Relaxed structures: Ag3PS4

In Ag3PS4, one Ag atom in 12 (site 2 of 2) was replaced by Ca or Co. All runs used one cell of 32 atoms, in which the atoms and the lattice relaxed.

Ag3PS4 (Pmn21), relaxed in r2SCAN:
{"group": "Pmn2_1", "cell": {"a": 7.635, "b": 6.91, "c": 6.51}, "sites": [["Ag", "2a", 0, 0.8518, 0.0051], ["Ag", "4b", 0.2232, 0.7006, 0.4497], ["P", "2a", 0, 0.1946, 0.4733], ["S", "2a", 0, 0.1914, 0.1589], ["S", "2a", 0, 0.924, 0.606], ["S", "4b", 0.2202, 0.3433, 0.5715]]}

Ag3PS4 (Pmn21), relaxed in r2SCAN+rVV10:
{"group": "Pmn2_1", "cell": {"a": 7.552, "b": 6.948, "c": 6.362}, "sites": [["Ag", "2a", 0, 0.8402, 0.0337], ["Ag", "4b", 0.2086, 0.7134, 0.444], ["P", "2a", 0, 0.2031, 0.4689], ["S", "2a", 0, 0.19, 0.1474], ["S", "2a", 0, 0.9407, 0.6193], ["S", "4b", 0.2204, 0.3565, 0.5641]]}

Ag3PS4 (Pmn21), relaxed in PBE0:
{"group": "Pmn2_1", "cell": {"a": 7.742, "b": 6.883, "c": 6.587}, "sites": [["Ag", "2a", 0, 0.8598, 0.9844], ["Ag", "4b", 0.2368, 0.6896, 0.4567], ["P", "2a", 0, 0.1877, 0.4763], ["S", "2a", 0, 0.1902, 0.1662], ["S", "2a", 0, 0.9115, 0.5934], ["S", "4b", 0.2179, 0.331, 0.576]]}

Ca substituting for Ag (site 2 of 2) in Ag3PS4 (Pmn21), 1 in 12, relaxed in r2SCAN:
32
Lattice="-0.1193 6.8647 6.3077 -0.0085 -7.1218 6.5783 7.8037 0.0664 -6.5179" pbc="T T T"
Ag 6.274 -2.09 -2.755
S 7.578 1.297 -0.975
S 3.633 0.139 -0.94
S 5.431 -2.594 -0.403
Ag 7.614 -1.144 -0.188
Ag 7.565 5.864 -0.15
Ag 5.221 2.013 0.068
P 3.749 -1.551 0.24
Ag 5.529 -5.09 0.288
Ag 2.321 2.028 0.279
S 4.117 5.773 2
S 3.842 -1.275 2.269
S 0.022 -0.54 2.635
Ag 3.954 1.241 2.617
S 6.147 2.376 2.592
S 6.172 -4.617 2.742
S 1.73 2.348 2.8
Ag 3.986 -5.755 2.864
S 1.802 -4.637 2.99
Ag 6.002 -2.121 3.439
P -0.028 1.355 3.486
Ca 1.995 5.042 3.526
Ag 1.706 -2.115 3.669
S 0.006 -5.815 5.649
S 3.704 0.247 5.559
S 5.435 -2.629 5.864
S 2.055 -2.576 6.173
S 1.901 4.245 6.153
P 3.809 -1.543 6.544
Ag 2.065 1.697 6.812
S -0.076 -0.643 8.991
P -0.06 1.234 9.899

Ca substituting for Ag (site 2 of 2) in Ag3PS4 (Pmn21), 1 in 12, relaxed in PBEsol:
32
Lattice="-0.0832 6.731 6.237 0.0428 -7.0022 6.5264 7.6102 0.0661 -6.405" pbc="T T T"
Ag 6.155 -2.042 -2.665
S 7.479 1.298 -0.933
S 3.629 0.224 -0.838
S 5.44 -2.528 -0.324
Ag 7.577 -1.118 -0.238
Ag 7.478 5.69 -0.125
Ag 5.173 1.964 0.169
Ag 5.482 -4.973 0.336
P 3.732 -1.508 0.327
Ag 2.211 1.972 0.292
S 4.055 5.586 2.066
S 3.762 -1.265 2.38
S 7.489 -0.593 2.365
S 0.07 -0.555 2.55
S 5.912 2.358 2.596
Ag 3.779 1.191 2.725
S 1.672 2.421 2.74
S 5.993 -4.556 2.765
Ag 3.858 -5.751 2.866
S 1.757 -4.549 2.89
P 7.537 1.249 3.338
P -0.015 1.338 3.408
Ag 5.904 -2.125 3.467
Ca 1.867 5.144 3.577
Ag 1.634 -2.123 3.676
S 3.745 0.245 5.52
S 0.054 -5.803 5.588
S 5.462 -2.641 5.86
S 2.062 -2.592 6.091
S 1.932 4.145 6.096
P 3.818 -1.554 6.525
Ag 2.13 1.661 6.712

Co substituting for Ag (site 2 of 2) in Ag3PS4 (Pmn21), 1 in 12, spin-polarized, relaxed in r2SCAN:
32
Lattice="0.0283 6.741 6.4901 -0.0101 -6.7679 6.518 7.6497 0.035 -6.4932" pbc="T T T"
P 7.607 1.42 -3.081
Ag 5.975 -1.956 -3.027
S 7.593 1.341 -1.039
S 3.798 0.628 -0.664
S 5.577 -2.23 -0.526
P 3.866 -1.271 0.111
Ag 5.631 -4.672 0.293
Ag 5.562 2.031 0.42
Ag 2.11 2.09 0.462
S 3.793 -1.278 2.155
S 3.727 5.261 2.274
S 0.066 -0.457 2.483
S 5.862 -4.439 2.788
S 6.004 2.212 2.852
S 1.603 2.564 2.853
Ag 3.663 1.063 3.247
Ag 3.834 -5.934 3.298
Ag 1.682 -2.04 3.538
Ag 5.842 -1.981 3.589
Co 1.912 4.821 3.581
S 0.066 -5.516 5.517
S 2.28 4.389 5.793
S 3.834 0.577 5.878
S 2.118 -2.294 5.988
S 5.489 -2.314 6.065
Ag 0.105 5.578 6.341
P 3.788 -1.313 6.686
Ag 0.024 -0.94 6.657
Ag 1.993 2.026 6.819
S 0.164 -0.741 9.196
S 1.736 2.236 9.283
P 0.073 1.211 9.965

Co substituting for Ag (site 2 of 2) in Ag3PS4 (Pmn21), 1 in 12, spin-polarized, relaxed in PBEsol:
32
Lattice="0.0175 6.6274 6.3827 0.0127 -6.6816 6.4388 7.5191 0.0296 -6.3928" pbc="T T T"
Ag 5.859 -1.928 -2.966
P 7.467 1.355 -3.025
S 7.445 1.303 -0.974
S 3.724 0.669 -0.631
S 5.528 -2.201 -0.511
P 3.81 -1.241 0.133
Ag 5.558 -4.583 0.299
Ag 5.463 2.053 0.412
Ag 2.057 2.108 0.461
S 3.764 -1.233 2.19
S 3.629 5.099 2.286
S 0.085 -0.524 2.429
S 5.71 -4.462 2.757
S 5.882 2.181 2.807
S 1.584 2.561 2.817
Ag 3.59 1.086 3.174
Ag 3.73 -5.958 3.324
Ag 1.706 -2.066 3.459
Ag 5.757 -2.063 3.515
Co 1.86 4.722 3.526
S 0.086 -5.425 5.485
S 3.786 0.603 5.745
S 2.216 4.293 5.678
S 2.068 -2.272 5.88
S 5.455 -2.281 5.97
Ag 0.133 5.517 6.229
P 3.74 -1.281 6.588
Ag 0.055 -0.924 6.577
Ag 1.967 1.988 6.692
S 0.184 -0.826 9.06
S 1.759 2.156 9.119
P 0.077 1.153 9.816

Co substituting for Ag (site 2 of 2) in Ag3PS4 (Pmn21), 1 in 12, spin-polarized, relaxed in r2SCAN+rVV10:
32
Lattice="0.0443 6.7743 6.4019 -0.022 -6.7695 6.3963 7.562 0.0353 -6.3858" pbc="T T T"
Ag 5.969 -1.911 -2.958
P 7.508 1.491 -3.007
S 7.542 1.418 -0.965
S 3.762 0.551 -0.726
S 5.55 -2.284 -0.48
S 5.464 4.386 -0.372
P 3.839 -1.313 0.124
Ag 5.449 -4.734 0.322
Ag 5.423 1.941 0.465
Ag 2.162 2.04 0.452
S 3.744 -1.273 2.167
S 3.701 5.304 2.294
S 0.037 -0.353 2.388
S 5.755 -4.343 2.781
S 1.565 2.65 2.797
S 5.917 2.295 2.86
Ag 3.597 1.143 3.035
Ag 3.759 -5.862 3.09
Ag 1.56 -1.958 3.491
Ag 5.837 -1.893 3.591
Co 1.865 4.872 3.572
S 0.04 -5.548 5.475
S 3.822 0.502 5.68
S 2.296 4.346 5.73
S 2.086 -2.336 5.902
Ag 0.125 5.53 6.124
Ag 0.036 -0.913 6.461
P 3.751 -1.344 6.586
Ag 2.133 1.971 6.764
S 0.171 -0.654 9.008
S 1.703 2.344 9.176
P 0.065 1.269 9.838

Co substituting for Ag (site 2 of 2) in Ag3PS4 (Pmn21), 1 in 12, spin-polarized, relaxed in HSE06:
32
Lattice="0.0131 6.7499 6.5358 0.0003 -6.7969 6.5846 7.7477 0.0303 -6.5522" pbc="T T T"
P 7.736 1.363 -3.113
S 7.716 1.299 -1.074
S 3.842 0.657 -0.625
S 5.587 -2.212 -0.545
P 3.886 -1.253 0.106
Ag 7.746 -0.948 0.186
Ag 5.749 -4.652 0.29
Ag 5.704 2.092 0.329
Ag 2.039 2.126 0.398
S 3.858 -1.278 2.149
S 3.77 5.303 2.232
S 0.069 -0.547 2.607
S 6.01 -4.529 2.809
S 6.098 2.153 2.81
S 1.638 2.464 2.857
Ag 3.909 -5.958 3.398
Ag 3.747 1.002 3.392
Ag 1.83 -2.113 3.547
Ag 5.974 4.713 3.465
Ag 5.889 -2.058 3.574
Co 1.939 4.794 3.582
S 0.043 -5.521 5.517
S 2.255 4.469 5.882
S 2.164 -2.27 6.036
S 3.87 0.598 6.001
S 5.543 -2.269 6.089
Ag 0.064 5.711 6.551
P 3.838 -1.313 6.74
Ag 1.978 2.084 6.846
S 0.143 -0.772 9.294
S 1.736 2.17 9.341
P 0.06 1.176 10.012

Co substituting for Ag (site 2 of 2) in Ag3PS4 (Pmn21), 1 in 12, spin-polarized, relaxed in PBE0:
32
Lattice="0.0146 6.7472 6.5319 0.0006 -6.7946 6.5812 7.7401 0.0312 -6.5475" pbc="T T T"
P 7.728 1.366 -3.111
S 7.709 1.302 -1.074
S 3.839 0.653 -0.626
S 5.584 -2.213 -0.544
P 3.884 -1.255 0.106
Ag 7.74 -0.946 0.184
Ag 5.742 -4.653 0.293
Ag 5.696 2.087 0.334
Ag 2.039 2.122 0.4
S 3.854 -1.279 2.148
S 3.769 5.301 2.23
S 0.07 -0.542 2.601
S 6.004 -4.523 2.81
S 6.092 2.155 2.812
S 1.636 2.466 2.857
Ag 3.907 -5.954 3.394
Ag 3.744 1.002 3.388
Ag 1.823 -2.108 3.548
Ag 5.975 4.716 3.464
Ag 5.886 -2.052 3.576
Co 1.936 4.796 3.582
S 0.043 -5.521 5.514
S 2.258 4.463 5.877
S 2.163 -2.272 6.035
S 3.868 0.594 5.997
S 5.539 -2.272 6.088
Ag 0.067 5.702 6.542
P 3.835 -1.314 6.737
Ag 1.979 2.08 6.844
S 0.143 -0.768 9.286
S 1.735 2.172 9.338
P 0.061 1.177 10.007
